Relaxed structures: Ba2Sc2O5

In Ba2Sc2O5, one O atom in 20 (4-fold site) was replaced by N or F. All runs used one cell of 36 atoms, in which the atoms and the lattice relaxed.

Ba2Sc2O5 (Cm), relaxed in HSE06:
{"group": "Cm", "cell": {"a": 8.477, "b": 16.261, "c": 5.928, "beta": 134.36}, "sites": [["Ba", "4b", 0.2346, 0.1413, 0.9848], ["Ba", "4b", 0.2653, 0.3587, 0.0154], ["O", "2a", 0.095, 0.5, 0.6953], ["O", "2a", 0.4051, 0, 0.0054], ["O", "4b", 0.003, 0.2576, 0.5019], ["O", "4b", 0.2005, 0.1123, 0.4361], ["O", "4b", 0.2996, 0.3877, 0.5352], ["O", "4b", 0.497, 0.2424, 0.9958], ["Sc", "2a", 0.1808, 0.5, 0.4598], ["Sc", "2a", 0.3192, 0, 0.5982], ["Sc", "4b", 0.25, 0.25, 0.497]]}

Ba2Sc2O5 (Cm), relaxed in PBEsol:
{"group": "Cm", "cell": {"a": 8.421, "b": 16.185, "c": 5.885, "beta": 134.33}, "sites": [["Ba", "4b", 0.2354, 0.1414, 0.9856], ["Ba", "4b", 0.2646, 0.3586, 0.0147], ["O", "2a", 0.0969, 0.5, 0.6982], ["O", "2a", 0.4031, 0, 0.0044], ["O", "4b", 0.0033, 0.2578, 0.5027], ["O", "4b", 0.1997, 0.113, 0.4348], ["O", "4b", 0.3003, 0.387, 0.5354], ["O", "4b", 0.4966, 0.2422, 0.9961], ["Sc", "2a", 0.182, 0.5, 0.46], ["Sc", "2a", 0.318, 0, 0.596], ["Sc", "4b", 0.25, 0.25, 0.4971]]}

Ba2Sc2O5 (Cm), relaxed in r2SCAN:
{"group": "Cm", "cell": {"a": 8.484, "b": 16.313, "c": 5.936, "beta": 134.39}, "sites": [["Ba", "4b", 0.2364, 0.3591, 0.9857], ["Ba", "4b", 0.2637, 0.1409, 0.0129], ["O", "2a", 0.0927, 0, 0.9954], ["O", "2a", 0.4073, 0.5, 0.31], ["O", "4b", 0.0031, 0.2424, 0.0035], ["O", "4b", 0.2007, 0.3872, 0.4644], ["O", "4b", 0.2993, 0.1128, 0.563], ["O", "4b", 0.497, 0.2576, 0.4974], ["Sc", "2a", 0.1824, 0, 0.405], ["Sc", "2a", 0.3176, 0.5, 0.5402], ["Sc", "4b", 0.25, 0.25, 0.5023]]}

Ba2Sc2O5 (Cm), relaxed in r2SCAN+D3(BJ)-ATM:
{"group": "Cm", "cell": {"a": 8.461, "b": 16.271, "c": 5.919, "beta": 134.38}, "sites": [["Ba", "4b", 0.2367, 0.3592, 0.9856], ["Ba", "4b", 0.2633, 0.1408, 0.0121], ["O", "2a", 0.0927, 0, 0.9957], ["O", "2a", 0.4073, 0.5, 0.3103], ["O", "4b", 0.0032, 0.2422, 0.0033], ["O", "4b", 0.2001, 0.3871, 0.4642], ["O", "4b", 0.2999, 0.1129, 0.564], ["O", "4b", 0.4969, 0.2578, 0.497], ["Sc", "2a", 0.183, 0, 0.4062], ["Sc", "2a", 0.317, 0.5, 0.5401], ["Sc", "4b", 0.25, 0.25, 0.5021]]}

Ba2Sc2O5 (started in Cm), relaxed in HISS:
{"group": "Ima2", "cell": {"a": 16.245, "b": 6.042, "c": 5.912}, "sites": [["Ba", "8c", 0.1086, 0.0148, 0.0001], ["O", "4b", 0.25, 0.655, 0.3502], ["O", "8c", 0.0074, 0.7471, 0.2489], ["O", "8c", 0.1374, 0.0483, 0.4858], ["Sc", "4a", 0, 0, 0.497], ["Sc", "4b", 0.25, 0.5688, 0.0287]]}

N substituting for O (4-fold site) in Ba2Sc2O5 (Cm), 1 in 20, spin-polarized, relaxed in HSE06:
36
Lattice="0 -6.0403 5.9308 0 -6.0537 -5.9444 8.1632 3.0268 2.9722" pbc="T T T"
Sc 0.005 -6.048 -2.996
O 2.243 -5.759 -3.045
Ba 1.759 -3.106 -2.981
Ba 6.404 -3.106 -2.981
O 0.121 -7.543 -1.501
O 4.082 -6.899 -0.811
O 2.253 -9.352 -0.1
O 2.23 -3.303 -0.105
O 5.933 -3.303 -0.105
Sc 0.004 -9.076 -0.029
Ba 1.752 -5.95 0.001
Ba 6.412 -5.95 0.001
Sc 4.082 -2.638 0.095
Sc 4.082 -8.63 0.161
O 0.1 -7.576 1.464
O 8.064 -7.576 1.464
O 0.132 -1.524 1.472
O 8.031 -1.524 1.472
O 4.082 -8.162 2.082
N 4.082 -2.135 2.119
O 2.232 -5.778 2.863
O 5.931 -5.778 2.863
Sc 8.158 0.005 2.948
O 5.92 0.294 2.899
Ba 1.766 -3.133 2.972
Ba 6.397 -3.133 2.972
Sc 4.082 -6.465 3.103
Sc 4.082 -0.357 3.215
O 0.109 -7.535 4.434
O 8.054 -7.535 4.434
O 8.042 -1.489 4.444
O 4.082 -6.987 5
O 5.91 -3.298 5.844
Ba 1.796 -5.961 5.932
Ba 6.368 -5.961 5.932
Sc 8.159 -3.022 5.916

N substituting for O (4-fold site) in Ba2Sc2O5 (Cm), 1 in 20, spin-polarized, relaxed in PBEsol:
36
Lattice="0 -6.002 5.8842 0 -6.0118 -5.8943 8.1269 3.0059 2.9472" pbc="T T T"
Sc 0.004 -6.008 -2.969
O 2.219 -5.723 -3.032
Ba 1.751 -3.08 -2.958
Ba 6.375 -3.08 -2.958
O 0.127 -7.489 -1.484
O 4.063 -6.844 -0.798
O 2.23 -9.296 -0.093
O 2.205 -3.278 -0.093
O 5.922 -3.278 -0.093
Sc 0.005 -9.015 -0.027
Ba 1.744 -5.917 0.004
Ba 6.383 -5.917 0.004
Sc 4.063 -2.621 0.108
Sc 4.063 -8.58 0.152
O 0.104 -7.526 1.456
O 8.023 -7.526 1.456
O 0.126 -1.515 1.464
O 8.001 -1.515 1.464
O 4.063 -8.118 2.071
N 4.063 -2.13 2.108
O 2.209 -5.739 2.838
O 5.917 -5.739 2.838
Ba 1.764 -3.104 2.944
Ba 6.363 -3.104 2.944
Sc 8.123 0.004 2.925
O 5.908 0.288 2.863
Sc 4.063 -6.413 3.074
Sc 4.063 -0.364 3.17
O 0.115 -7.483 4.403
O 8.012 -7.483 4.403
O 8 -1.478 4.411
O 4.063 -6.926 4.967
O 5.896 -3.284 5.801
Ba 1.788 -5.931 5.886
Ba 6.339 -5.931 5.886
Sc 8.122 -3.004 5.867

N substituting for O (4-fold site) in Ba2Sc2O5 (Cm), 1 in 20, spin-polarized, relaxed in r2SCAN:
36
Lattice="0 -6.0411 5.9353 0 -6.0521 -5.9466 8.1947 3.0261 2.9733" pbc="T T T"
Sc 0.004 -6.048 -2.994
O 2.243 -5.768 -3.049
Ba 1.77 -3.096 -2.982
Ba 6.425 -3.096 -2.982
O 0.121 -7.541 -1.496
O 4.097 -6.904 -0.821
O 2.253 -9.346 -0.093
O 2.228 -3.295 -0.094
O 5.967 -3.295 -0.094
Sc 0.002 -9.075 -0.024
Ba 1.763 -5.961 0.006
Ba 6.432 -5.961 0.006
Sc 4.097 -2.647 0.092
Sc 4.097 -8.636 0.153
O 0.099 -7.576 1.47
O 8.096 -7.576 1.47
O 0.125 -1.523 1.476
O 8.069 -1.523 1.476
O 4.097 -8.155 2.072
N 4.097 -2.125 2.104
O 2.233 -5.782 2.869
O 5.962 -5.782 2.869
O 5.952 0.284 2.898
Ba 1.775 -3.12 2.976
Ba 6.42 -3.12 2.976
Sc 8.191 0.004 2.953
Sc 4.097 -6.458 3.097
Sc 4.097 -0.355 3.205
O 0.11 -7.534 4.442
O 8.085 -7.534 4.442
O 8.074 -1.489 4.45
O 4.097 -6.998 4.989
Ba 1.808 -5.972 5.939
Ba 6.387 -5.972 5.939
O 5.941 -3.294 5.854
Sc 8.193 -3.023 5.922

N substituting for O (4-fold site) in Ba2Sc2O5 (Cm), 1 in 20, spin-polarized, relaxed in r2SCAN+D3(BJ)-ATM:
36
Lattice="0 -6.0234 5.9192 0 -6.0336 -5.9297 8.1802 3.0168 2.9648" pbc="T T T"
Sc 0.007 -6.029 -2.984
O 2.239 -5.748 -3.041
Ba 1.77 -3.082 -2.969
Ba 6.41 -3.082 -2.969
O 0.124 -7.518 -1.491
O 4.09 -6.88 -0.818
O 2.249 -9.321 -0.096
O 2.224 -3.286 -0.095
O 5.957 -3.286 -0.095
Sc 0.007 -9.048 -0.023
Ba 1.762 -5.944 0.008
Ba 6.419 -5.944 0.008
Sc 4.09 -8.613 0.15
Sc 4.09 -2.642 0.091
O 0.101 -7.554 1.467
O 8.079 -7.554 1.467
O 0.128 -1.52 1.474
O 8.052 -1.52 1.474
O 4.09 -8.13 2.065
N 4.09 -2.122 2.101
O 2.227 -5.765 2.861
O 5.954 -5.765 2.861
Sc 8.173 0.005 2.945
O 5.942 0.286 2.889
Ba 1.775 -3.112 2.968
Ba 6.405 -3.112 2.968
Sc 4.09 -6.433 3.086
Sc 4.09 -0.35 3.194
O 0.109 -7.512 4.431
O 8.072 -7.512 4.431
O 8.056 -1.485 4.439
O 4.09 -6.975 4.975
O 5.931 -3.288 5.833
Ba 1.807 -5.958 5.924
Ba 6.373 -5.958 5.924
Sc 8.174 -3.015 5.907

N substituting for O (4-fold site) in Ba2Sc2O5 (Cm), 1 in 20, spin-polarized, relaxed in HISS:
36
Lattice="0 -6.0225 5.9142 0 -6.0365 -5.9284 8.1555 3.0182 2.9642" pbc="T T T"
Sc 0.007 -6.03 -2.989
O 2.238 -5.749 -3.033
Ba 1.757 -3.092 -2.971
Ba 6.398 -3.092 -2.971
O 0.118 -7.522 -1.497
O 4.078 -6.877 -0.809
O 2.248 -9.317 -0.102
O 2.226 -3.288 -0.108
O 5.929 -3.288 -0.108
Sc 0.006 -9.05 -0.029
Ba 1.749 -5.936 0.001
Ba 6.407 -5.936 0.001
Sc 4.078 -2.633 0.093
Sc 4.078 -8.606 0.158
O 0.097 -7.555 1.46
O 8.059 -7.555 1.46
O 0.131 -1.52 1.468
O 8.024 -1.52 1.468
O 4.078 -8.136 2.074
N 4.078 -2.133 2.116
O 2.226 -5.769 2.858
O 5.93 -5.769 2.858
Sc 8.148 0.006 2.94
O 5.917 0.288 2.896
Ba 1.76 -3.121 2.963
Ba 6.396 -3.121 2.963
Sc 4.078 -6.443 3.093
Sc 4.078 -0.353 3.206
O 0.103 -7.514 4.422
O 8.052 -7.514 4.422
O 8.038 -1.485 4.431
O 4.078 -6.966 4.986
O 5.908 -3.28 5.827
Ba 1.791 -5.947 5.914
Ba 6.365 -5.947 5.914
Sc 8.15 -3.014 5.899

F substituting for O (4-fold site) in Ba2Sc2O5 (Cm), 1 in 20, spin-polarized, relaxed in HSE06 (doubtful: the cell, or its vacuum, may be too small for this result):
36
Lattice="0 -6.0364 5.9663 0 -5.999 -5.928 8.1681 2.9995 2.964" pbc="T T T"
O 2.208 -5.792 -3.145
Ba 1.79 -3.097 -2.988
Ba 6.378 -3.097 -2.988
Sc 4.084 -6.188 -2.702
O 0.161 -7.51 -1.444
O 4.084 -7.113 -1.008
O 4.084 -1.031 -0.95
O 2.237 -9.379 -0.018
Sc 0.013 -9.029 0.021
Sc 0.002 -3.011 0.015
Sc 8.166 -3.011 0.015
Sc 4.084 -2.745 -0.032
Ba 1.807 -5.919 0.062
Ba 6.361 -5.919 0.062
Sc 4.084 -8.683 0.174
O 2.175 -3.215 0.162
O 5.993 -3.215 0.162
O 0.145 -7.529 1.502
O 8.023 -7.529 1.502
O 0.011 -1.527 1.514
O 8.157 -1.527 1.514
O 4.084 -8.006 2.007
F 4.084 -1.953 1.974
O 5.96 0.207 2.783
O 2.262 -5.677 2.915
O 5.906 -5.677 2.915
Ba 1.762 -3.066 2.986
Ba 6.406 -3.066 2.986
Sc 4.084 -6.411 3.148
O 0.148 -7.521 4.481
O 8.02 -7.521 4.481
O 8.007 -1.511 4.484
O 5.931 -3.38 5.91
Sc 8.155 -3.03 5.949
Ba 1.771 -5.997 5.979
Ba 6.398 -5.997 5.979

F substituting for O (4-fold site) in Ba2Sc2O5 (Cm), 1 in 20, spin-polarized, relaxed in PBEsol (doubtful: the cell, or its vacuum, may be too small for this result):
36
Lattice="0 -5.9929 5.9197 0 -5.9622 -5.8881 8.1384 2.9811 2.9441" pbc="T T T"
O 2.195 -5.756 -3.133
Ba 1.781 -3.073 -2.969
Ba 6.357 -3.073 -2.969
Sc 0.002 -5.971 -2.934
Sc 4.069 -6.165 -2.697
O 0.163 -7.455 -1.438
O 4.069 -7.037 -0.979
O 4.069 -1.004 -0.928
O 2.218 -9.314 -0.024
Sc 0.015 -8.967 0.014
Sc 4.069 -2.727 -0.029
Ba 1.802 -5.877 0.056
Ba 6.336 -5.877 0.056
O 2.157 -3.194 0.148
O 5.981 -3.194 0.148
Sc 4.069 -8.63 0.171
O 0.145 -7.477 1.488
O 7.994 -7.477 1.488
O 0.011 -1.517 1.5
O 8.128 -1.517 1.5
O 4.069 -7.969 2.008
F 4.069 -1.99 1.986
O 5.943 0.206 2.755
O 2.241 -5.637 2.89
O 5.897 -5.637 2.89
Ba 1.749 -3.043 2.959
Ba 6.389 -3.043 2.959
Sc 8.136 -0.009 2.954
Sc 4.069 -6.356 3.121
O 0.145 -7.467 4.444
O 7.993 -7.467 4.444
O 7.976 -1.493 4.45
Ba 1.761 -5.955 5.925
Ba 6.378 -5.955 5.925
O 5.92 -3.351 5.864
Sc 8.123 -3.005 5.902

F substituting for O (4-fold site) in Ba2Sc2O5 (Cm), 1 in 20, spin-polarized, relaxed in r2SCAN (doubtful: the cell, or its vacuum, may be too small for this result):
36
Lattice="0 -6.0402 5.9729 0 -6.003 -5.9348 8.1877 3.0015 2.9674" pbc="T T T"
O 2.203 -5.8 -3.141
Ba 1.8 -3.089 -2.985
Ba 6.388 -3.089 -2.985
Sc 4.094 -6.185 -2.716
O 0.16 -7.514 -1.441
O 4.094 -7.144 -1.041
O 4.094 -1.048 -0.971
O 2.234 -9.384 -0.013
Sc 0.009 -9.033 0.026
Sc 0.003 -3.014 0.02
Sc 8.185 -3.014 0.02
Sc 4.094 -2.757 -0.04
Ba 1.817 -5.937 0.064
Ba 6.371 -5.937 0.064
Sc 4.094 -8.7 0.165
O 2.177 -3.219 0.16
O 6.011 -3.219 0.16
O 0.147 -7.534 1.51
O 8.041 -7.534 1.51
O 0.014 -1.529 1.52
O 8.174 -1.529 1.52
F 4.094 -1.928 1.945
O 4.094 -7.989 1.987
O 5.985 0.203 2.794
O 2.258 -5.681 2.927
O 5.93 -5.68 2.927
Ba 1.781 -3.049 2.998
Ba 6.407 -3.049 2.998
Sc 4.094 -6.402 3.144
O 0.149 -7.527 4.491
O 8.039 -7.527 4.491
O 8.027 -1.511 4.494
O 5.953 -3.381 5.922
Ba 1.78 -6.012 5.989
Ba 6.408 -6.012 5.989
Sc 8.179 -3.03 5.961

F substituting for O (4-fold site) in Ba2Sc2O5 (Cm), 1 in 20, spin-polarized, relaxed in r2SCAN+D3(BJ)-ATM (doubtful: the cell, or its vacuum, may be too small for this result):
36
Lattice="0 -6.0241 5.9559 0 -5.9868 -5.9176 8.1668 2.9934 2.9588" pbc="T T T"
O 2.194 -5.781 -3.134
Ba 1.798 -3.082 -2.975
Ba 6.369 -3.082 -2.975
Sc 4.083 -6.159 -2.712
O 0.162 -7.493 -1.435
O 4.083 -7.126 -1.043
O 4.083 -1.042 -0.969
O 2.227 -9.362 -0.014
Sc 0.006 -9.009 0.027
Sc 0.004 -3.007 0.022
Sc 8.163 -3.007 0.022
Sc 4.083 -2.753 -0.044
Ba 1.814 -5.926 0.066
Ba 6.352 -5.926 0.066
Sc 4.083 -8.679 0.161
O 2.172 -3.215 0.161
O 5.995 -3.215 0.161
O 0.15 -7.514 1.507
O 8.017 -7.514 1.507
O 0.015 -1.527 1.517
O 8.152 -1.527 1.517
F 4.083 -1.916 1.936
O 4.083 -7.967 1.98
O 5.973 0.206 2.784
O 2.25 -5.66 2.918
O 5.917 -5.66 2.918
Ba 1.782 -3.036 2.993
Ba 6.385 -3.036 2.993
Sc 4.083 -6.38 3.133
O 0.152 -7.508 4.479
O 8.015 -7.508 4.479
O 8.005 -1.506 4.482
O 5.94 -3.375 5.903
Sc 8.16 -3.022 5.945
Ba 1.776 -6 5.973
Ba 6.39 -6 5.973

F substituting for O (4-fold site) in Ba2Sc2O5 (Cm), 1 in 20, spin-polarized, relaxed in HISS (doubtful: the cell, or its vacuum, may be too small for this result):
36
Lattice="0 -6.0194 5.95 0 -5.9809 -5.9106 8.1564 2.9904 2.9553" pbc="T T T"
O 2.2 -5.785 -3.132
Ba 1.787 -3.085 -2.979
Ba 6.369 -3.085 -2.979
Sc 4.078 -6.163 -2.695
O 0.155 -7.487 -1.44
O 4.078 -7.093 -1.009
O 4.078 -1.023 -0.947
O 2.231 -9.344 -0.017
Sc 0.008 -9.002 0.022
Sc 0.002 -3.003 0.016
Sc 8.154 -3.003 0.016
Sc 4.078 -2.739 -0.036
Ba 1.803 -5.91 0.061
Ba 6.353 -5.91 0.061
Sc 4.078 -8.658 0.172
O 2.172 -3.199 0.162
O 5.985 -3.199 0.162
O 0.142 -7.508 1.499
O 8.015 -7.508 1.499
O 0.008 -1.523 1.509
O 8.148 -1.523 1.509
O 4.078 -7.984 2.004
F 4.078 -1.94 1.965
O 5.956 0.196 2.779
O 2.253 -5.669 2.909
O 5.903 -5.669 2.909
Ba 1.761 -3.049 2.981
Ba 6.395 -3.049 2.981
Sc 4.078 -6.389 3.139
O 0.144 -7.502 4.469
O 8.012 -7.502 4.469
O 8.001 -1.506 4.471
O 5.925 -3.364 5.894
Sc 8.148 -3.021 5.933
Ba 1.766 -5.985 5.963
Ba 6.391 -5.985 5.963
